Tetragonal Si5CGe4 from first principles

The starting structure is that of SiGe (F-43m), with 1/5 of the Ge replaced by C in one ordered arrangement.

Method
We optimised the atoms and lattice with plane-wave r2SCAN in VASP, keeping the symmetry. We then ran the hybrid HSE06 (VASP) on the result. For comparison we relaxed it with PBEsol (VASP).

Computing times, on virtual CPUs of a shared AMD EPYC server
Method | k-points | One run
r2SCAN (VASP) | 6×6×6 | not given
r2SCAN (GPAW) | 6×6×6 | 6.6 min on 2 CPUs
PBEsol (VASP) | 6×6×6 | not given
mBJ (VASP) | 6×6×6 | not given
TASK (GPAW) | 6×6×6 | 3.8 min on 2 CPUs
ωB97X (VASP) | 3×3×3 | not given
HSE06 (VASP) | 3×3×3 | not given
One run is the wall time to compute the 10-atom cell from scratch, at fixed geometry with those k-points, plus any analysis of its bands, orbitals and charges, which differs between methods.

The formation energy's elemental references include diamond-cubic C.

Structure
data_Si5CGe4
_symmetry_space_group_name_H-M 'I-4'
_symmetry_Int_Tables_number 82
_cell_length_a 8.344
_cell_length_b 8.344
_cell_length_c 5.303
_cell_angle_alpha 90
_cell_angle_beta 90
_cell_angle_gamma 90
loop_
_atom_site_label
_atom_site_fract_x
_atom_site_fract_y
_atom_site_fract_z
C1 0 0.5 0.25
Si1 0.0844 0.3263 0.0442
Si2 0 0 0.5
Ge1 0.2111 0.1028 0.2496

Stability
At 0 K, the machine-learned potential PET-MAD-S 1.6 finds no imaginary vibration in a supercell of 80 atoms. In r2SCAN it is unstable against its elements.

Properties
Property | r2SCAN | HSE06 | PBEsol
Band gap (eV) | 0.83 | 1.19 | 0.50
Formation energy (eV/atom) | 0.074 | n/a | 0.069
Volume per atom (Å³) | 18.46 | n/a | 18.38
Harmonic-mean electron mass (m_e) | 0.267 | n/a | 0.252
Harmonic-mean hole mass (m_e) | 0.27 | n/a | 0.26

In r2SCAN the gap is indirect; the valence edge is mainly Ge p and Si p; the conduction edge is mainly Ge s and Si p. ωB97X typically makes a semiconductor's gap 4.2 eV too wide. The hybrid ωB97X in the program VASP disagrees on the band gap, giving 5.43 eV. The tight-binding model GFN1-xTB disagrees on the volume per atom, giving 19.95 Å³.